Relaxed structures: Na6S2O9

In Na6S2O9, one O atom in 18 (6-fold site) was replaced by N or Se. All runs used one cell of 34 atoms, in which the atoms and the lattice relaxed.

Na6S2O9 (I4/mmm), relaxed in r2SCAN (VASP):
{"group": "I4/mmm", "cell": {"a": 6.785, "c": 9.594}, "sites": [["Na", "4e", 0, 0, 0.2377], ["Na", "8h", 0.2374, 0.2374, 0], ["O", "2a", 0, 0, 0], ["O", "16n", 0, 0.322, 0.339], ["S", "4d", 0, 0.5, 0.25]]}

Na6S2O9 (I4/mmm), relaxed in PBEsol (VASP):
{"group": "I4/mmm", "cell": {"a": 6.833, "c": 9.665}, "sites": [["Na", "4e", 0, 0, 0.2361], ["Na", "8h", 0.2361, 0.2361, 0], ["O", "2a", 0, 0, 0], ["O", "16n", 0, 0.3221, 0.339], ["S", "4d", 0, 0.5, 0.25]]}

N substituting for O (6-fold site) in Na6S2O9 (I4/mmm), 1 in 18, spin-polarized, relaxed in PBEsol (VASP):
{"group": "P4/mmm", "cell": {"a": 6.862, "c": 9.705}, "sites": [["N", "1a", 0, 0, 0], ["Na", "2g", 0, 0, 0.2441], ["Na", "2h", 0.5, 0.5, 0.2657], ["Na", "4j", 0.243, 0.243, 0], ["Na", "4k", 0.2647, 0.2647, 0.5], ["O", "1d", 0.5, 0.5, 0.5], ["O", "8s", 0, 0.323, 0.34], ["O", "8t", 0.1775, 0.5, 0.1627], ["S", "4i", 0, 0.5, 0.2511]]}

Se substituting for O (6-fold site) in Na6S2O9 (I4/mmm), 1 in 18, relaxed in r2SCAN (VASP):
{"group": "P4/mmm", "cell": {"a": 6.926, "c": 9.76}, "sites": [["Na", "2g", 0, 0, 0.2727], ["Na", "2h", 0.5, 0.5, 0.2703], ["Na", "4j", 0.2667, 0.2667, 0], ["Na", "4k", 0.2659, 0.2659, 0.5], ["O", "1d", 0.5, 0.5, 0.5], ["O", "8s", 0, 0.3262, 0.3435], ["O", "8t", 0.1759, 0.5, 0.1684], ["S", "4i", 0, 0.5, 0.255], ["Se", "1a", 0, 0, 0]]}

Se substituting for O (6-fold site) in Na6S2O9 (I4/mmm), 1 in 18, relaxed in PBEsol (VASP):
{"group": "P4/mmm", "cell": {"a": 6.972, "c": 9.826}, "sites": [["Na", "2g", 0, 0, 0.2707], ["Na", "2h", 0.5, 0.5, 0.2713], ["Na", "4j", 0.265, 0.265, 0], ["Na", "4k", 0.2674, 0.2674, 0.5], ["O", "1d", 0.5, 0.5, 0.5], ["O", "8s", 0, 0.3263, 0.3435], ["O", "8t", 0.1758, 0.5, 0.1684], ["S", "4i", 0, 0.5, 0.255], ["Se", "1a", 0, 0, 0]]}
